Relaxed structures: Ag2HgSiS2Se2

In Ag2HgSiS2Se2, every Ag atom was replaced by Li or Au. Each began in the structure of Ag2HgSiS2Se2, and the atoms and the lattice relaxed within its symmetry.

Ag2HgSiS2Se2 (Fmm2), relaxed in PBEsol (GPAW):
{"group": "Fmm2", "cell": {"a": 7.963, "b": 8.171, "c": 11.533}, "sites": [["Ag", "8b", 0.25, 0.25, 0.0009], ["Hg", "4a", 0, 0, 0.2417], ["S", "8d", 0.2183, 0, 0.62], ["Se", "8c", 0, 0.2191, 0.8553], ["Si", "4a", 0, 0, 0.7298]]}

Ag2HgSiS2Se2 (Fmm2), relaxed in LDA (our DFT code):
{"group": "Fmm2", "cell": {"a": 7.857, "b": 8.076, "c": 11.374}, "sites": [["Ag", "8b", 0.25, 0.25, 0.0013], ["Hg", "4a", 0, 0, 0.2404], ["S", "8d", 0.2194, 0, 0.6193], ["Se", "8c", 0, 0.2205, 0.856], ["Si", "4a", 0, 0, 0.7304]]}

Ag2HgSiS2Se2 (Fmm2), relaxed in r2SCAN+D3(BJ) (our DFT code):
{"group": "Fmm2", "cell": {"a": 7.94, "b": 8.161, "c": 11.692}, "sites": [["Ag", "8b", 0.25, 0.25, 0.0003], ["Hg", "4a", 0, 0, 0.2445], ["S", "8d", 0.2174, 0, 0.6223], ["Se", "8c", 0, 0.217, 0.8526], ["Si", "4a", 0, 0, 0.7289]]}

Li2HgSiS2Se2 (Fmm2), relaxed in PBEsol (GPAW):
{"group": "Fmm2", "cell": {"a": 7.826, "b": 8.025, "c": 11.258}, "sites": [["Hg", "4a", 0, 0, 0.24], ["Li", "8b", 0.25, 0.25, 0.4997], ["S", "8d", 0.2169, 0, 0.6155], ["Se", "8c", 0, 0.2187, 0.8611], ["Si", "4a", 0, 0, 0.7314]]}

Li2HgSiS2Se2 (Fmm2), relaxed in LDA (our DFT code):
{"group": "Fmm2", "cell": {"a": 7.713, "b": 7.911, "c": 10.984}, "sites": [["Hg", "4a", 0, 0, 0.2384], ["Li", "8b", 0.25, 0.25, 0.4999], ["S", "8d", 0.2179, 0, 0.6133], ["Se", "8c", 0, 0.2202, 0.8635], ["Si", "4a", 0, 0, 0.7321]]}

Li2HgSiS2Se2 (Fmm2), relaxed in r2SCAN+D3(BJ) (our DFT code):
{"group": "Fmm2", "cell": {"a": 7.849, "b": 8.024, "c": 11.058}, "sites": [["Hg", "4a", 0, 0, 0.2425], ["Li", "8b", 0.25, 0.25, 0.4994], ["S", "8d", 0.216, 0, 0.6141], ["Se", "8c", 0, 0.217, 0.8622], ["Si", "4a", 0, 0, 0.7301]]}

Au2HgSiS2Se2 (Fmm2), unstable to distortion according to a learned potential, relaxed in PBEsol (GPAW):
{"group": "Fmm2", "cell": {"a": 8.027, "b": 8.3, "c": 11.221}, "sites": [["Au", "8b", 0.25, 0.25, 0.0066], ["Hg", "4a", 0, 0, 0.2449], ["S", "8d", 0.2205, 0, 0.6148], ["Se", "8c", 0, 0.2184, 0.855], ["Si", "4a", 0, 0, 0.7262]]}

Au2HgSiS2Se2 (Fmm2), unstable to distortion according to a learned potential, relaxed in LDA (our DFT code):
{"group": "Fmm2", "cell": {"a": 7.897, "b": 8.227, "c": 11.063}, "sites": [["Au", "8b", 0.25, 0.25, 0.0089], ["Hg", "4a", 0, 0, 0.2448], ["S", "8d", 0.2223, 0, 0.6128], ["Se", "8c", 0, 0.2192, 0.8548], ["Si", "4a", 0, 0, 0.7259]]}

Au2HgSiS2Se2 (Fmm2), unstable to distortion according to a learned potential, relaxed in r2SCAN+D3(BJ) (our DFT code):
{"group": "Fmm2", "cell": {"a": 7.941, "b": 8.38, "c": 11.218}, "sites": [["Au", "8b", 0.25, 0.25, 0.0142], ["Hg", "4a", 0, 0, 0.2521], ["S", "8d", 0.2212, 0, 0.6113], ["Se", "8c", 0, 0.2141, 0.8496], ["Si", "4a", 0, 0, 0.7217]]}

Au2HgSiS2Se2 (Fmm2), unstable to distortion according to a learned potential, relaxed in HSE06 (our DFT code):
{"group": "Fmm2", "cell": {"a": 8.051, "b": 8.287, "c": 11.4}, "sites": [["Au", "8b", 0.25, 0.25, 0.008], ["Hg", "4a", 0, 0, 0.2481], ["S", "8d", 0.2185, 0, 0.6166], ["Se", "8c", 0, 0.2164, 0.8513], ["Si", "4a", 0, 0, 0.7242]]}

Au2HgSiS2Se2 (Fmm2), held on the lattice of Ag2HgSiS2Se2, relaxed in r2SCAN (our DFT code):
{"group": "Fmm2", "cell": {"a": 8.011, "b": 8.199, "c": 11.756}, "sites": [["Au", "8b", 0.25, 0.25, 0.0081], ["Hg", "4a", 0, 0, 0.25], ["S", "8d", 0.2192, 0, 0.6162], ["Se", "8c", 0, 0.2146, 0.8512], ["Si", "4a", 0, 0, 0.723]]}

Au2HgSiS2Se2 (Fmm2), held on the lattice of Ag2HgSiS2Se2, relaxed in PBEsol (GPAW):
{"group": "Fmm2", "cell": {"a": 7.964, "b": 8.171, "c": 11.532}, "sites": [["Au", "8b", 0.25, 0.25, 0.0045], ["Hg", "4a", 0, 0, 0.2436], ["S", "8d", 0.2206, 0, 0.6167], ["Se", "8c", 0, 0.2188, 0.8554], ["Si", "4a", 0, 0, 0.7271]]}

Au2HgSiS2Se2 (Fmm2), held on the lattice of Ag2HgSiS2Se2, relaxed in LDA (our DFT code):
{"group": "Fmm2", "cell": {"a": 7.857, "b": 8.076, "c": 11.375}, "sites": [["Au", "8b", 0.25, 0.25, 0.0059], ["Hg", "4a", 0, 0, 0.2429], ["S", "8d", 0.222, 0, 0.6153], ["Se", "8c", 0, 0.2198, 0.8558], ["Si", "4a", 0, 0, 0.727]]}

Au2HgSiS2Se2 (Fmm2), held on the lattice of Ag2HgSiS2Se2, relaxed in r2SCAN+D3(BJ) (our DFT code):
{"group": "Fmm2", "cell": {"a": 7.939, "b": 8.161, "c": 11.693}, "sites": [["Au", "8b", 0.25, 0.25, 0.0071], ["Hg", "4a", 0, 0, 0.2485], ["S", "8d", 0.22, 0, 0.6166], ["Se", "8c", 0, 0.2154, 0.8519], ["Si", "4a", 0, 0, 0.7242]]}

Au2HgSiS2Se2 (Fmm2), held on the lattice of Ag2HgSiS2Se2, relaxed in HSE06 (our DFT code):
{"group": "Fmm2", "cell": {"a": 8.003, "b": 8.171, "c": 11.896}, "sites": [["Au", "8b", 0.25, 0.25, 0.0047], ["Hg", "4a", 0, 0, 0.2477], ["S", "8d", 0.2185, 0, 0.6197], ["Se", "8c", 0, 0.2162, 0.8511], ["Si", "4a", 0, 0, 0.7252]]}
